Tetragonal Ca3MgCu2 from first principles

This crystal was derived from Ca3MgAg2 (P4/mmm) by replacing Ag by Cu.

Our DFT code relaxed the cell in r2SCAN, with our DFT code's soft PAW datasets, plane waves to 500 eV, Gaussian smearing of 0.1 eV. A copy was also relaxed with the hybrid HSE06 (our DFT code), PBEsol (our DFT code) and the machine-learned potential PET-OMat-S.

Computing times, on virtual CPUs of a shared AMD EPYC server
Method | k-points | One run
r2SCAN (our DFT code) | 11×11×3 | 37 s on 1 CPU
r2SCAN (GPAW) | 11×11×3 | not given
PBEsol (our DFT code) | 11×11×3 | 25 s on 1 CPU
r2SCAN+D3(BJ) (our DFT code) | 11×11×3 | 25 s on 1 CPU
HSE06 (our DFT code) | 9×9×3 | 46 s on 4 CPUs
PET-OMat-S | n/a | under 1 s on 1 CPU
One run is the wall time to compute the 6-atom cell from scratch, at fixed geometry with those k-points, plus any analysis of its bands, orbitals and charges, which differs between methods.

HSE06 tends to make a metal's bands too wide and its moments too large, so a GGA is often nearer to measurement. The density of states is a broadened average over interpolated bands, and can be 20% or more from the value at the Fermi level itself. The k-mesh alone can make changes of about 3% in the density of states, so its trend here is hardly resolved.

{"space_group": "P4/mmm (No. 123)", "abc_angstrom": [3.558, 3.558, 11.879], "angles": [90, 90, 90], "sites": [["Mg", "1d", 0.5, 0.5, 0.5], ["Ca", "1a", 0, 0, 0], ["Ca", "2g", 0, 0, 0.2944], ["Cu", "2h", 0.5, 0.5, 0.1501]]}

Property | Method and value
Formation energy (eV/atom) | r2SCAN gives −0.012, HSE06 gives −0.021, PBEsol gives −0.021, PET-OMat-S gives −0.049
Volume per atom (Å³) | r2SCAN gives 25.06, HSE06 gives 26.32, PBEsol gives 24.18, PET-OMat-S gives 25.28
Bulk modulus (GPa) | HSE06 gives 29, PBEsol gives 34, PET-OMat-S gives 31
Density of states at E_F (states/eV per atom) | r2SCAN gives 0.79, HSE06 gives 0.68, PBEsol gives 0.82
Shear modulus (GPa) | PET-OMat-S gives 16
Debye temperature from elasticity (K) | PET-OMat-S gives 258
Highest phonon at Γ (cm⁻¹) | r2SCAN gives 209, HSE06 gives 196, PBEsol gives 209, PET-OMat-S gives 197

It has no band gap in r2SCAN. It has none in HSE06 either.

At 0 K, r2SCAN finds no imaginary vibration at the zone centre.